Relaxed structures: NbS2

Biaxial strain was applied to a sheet of NbS2 in its plane. Positive strain is tensile. Only the atoms relaxed in the strained cells.

A sheet of NbS2, +1% biaxial strain in its plane, relaxed in PBEsol (VASP):
3
Lattice="3.3327 0 0 -1.6664 2.8862 0 0 0 16.1812" pbc="T T F"
S 1.666 0.962 6.545
Nb 0 1.924 8.091
S 1.666 0.962 9.637

A sheet of NbS2, +2% biaxial strain in its plane, relaxed in PBEsol (VASP):
3
Lattice="3.3657 0 0 -1.6829 2.9148 0 0 0 16.1812" pbc="T T F"
S 1.683 0.972 6.555
Nb 0 1.943 8.091
S 1.683 0.972 9.626

A sheet of NbS2, +3% biaxial strain in its plane, relaxed in PBEsol (VASP):
3
Lattice="3.3987 0 0 -1.6994 2.9434 0 0 0 16.1812" pbc="T T F"
S 1.699 0.981 6.565
Nb 0 1.962 8.091
S 1.699 0.981 9.616
